Computed properties of Fe6CoPt (P4/mmm)

The starting structure is that of Fe3Co (P4/mmm), with half of the Co replaced by Pt in one ordered arrangement.

VASP relaxed the cell in PBEsol, with PBE PAW potentials (Fe, Co, Pt), a 450 eV cutoff, Gaussian smearing of 0.1 eV. That geometry also served for r2SCAN (VASP) and PBE (Quantum ESPRESSO). A copy was also relaxed with the machine-learned potential PET-OMat-S.

Computing times, on virtual CPUs of a shared server
Method | k-points | One run
PBEsol (VASP) | 9×9×6 | not given
PBE (Quantum ESPRESSO) | 9×9×6 | 2.6 min on 8 CPUs
r2SCAN (VASP) | 9×9×6 | not given
PET-OMat-S | n/a | under 1 s on 1 CPU
One run is the wall time to compute the 8-atom cell from scratch, at fixed geometry with those k-points, plus any analysis of its bands, orbitals and charges, which differs between methods.

The density of states is a broadened average over interpolated bands, and can be 20% or more from the value at the Fermi level itself. Bulk Fe6CoPt was computed with parallel spins. At its relaxed geometry under PBEsol, the lower of two antiparallel starts ends about 75 meV per magnetic atom higher, and no other order was tried.

{"space_group": "P4/mmm (No. 123)", "abc_angstrom": [4.042, 4.042, 5.765], "angles": [90, 90, 90], "sites": [["Fe", "1c", 0.5, 0.5, 0], ["Fe", "4i", 0, 0.5, 0.2636], ["Fe", "1d", 0.5, 0.5, 0.5], ["Co", "1b", 0, 0, 0.5], ["Pt", "1a", 0, 0, 0]]}

Property | Method and value
Formation energy (eV/atom) | PBEsol gives −0.026, PET-OMat-S gives −0.058
Spin moment per atom (μB) | PBEsol gives 2.26, r2SCAN gives 2.40, PBE gives 2.28
Volume per atom (Å³) | PBEsol gives 11.78, PET-OMat-S gives 12.34
Bulk modulus (GPa) | PET-OMat-S gives 166
Density of states at E_F (states/eV per atom) | PBEsol gives 0.64, r2SCAN gives 0.41, PBE gives 0.58

It has no band gap in PBEsol, and the states at the Fermi level are mainly Fe d. The force field EAM disagrees on the bulk modulus, giving 210 GPa.

At 0 K, PET-OMat-S finds no imaginary vibration in a supercell of 64 atoms.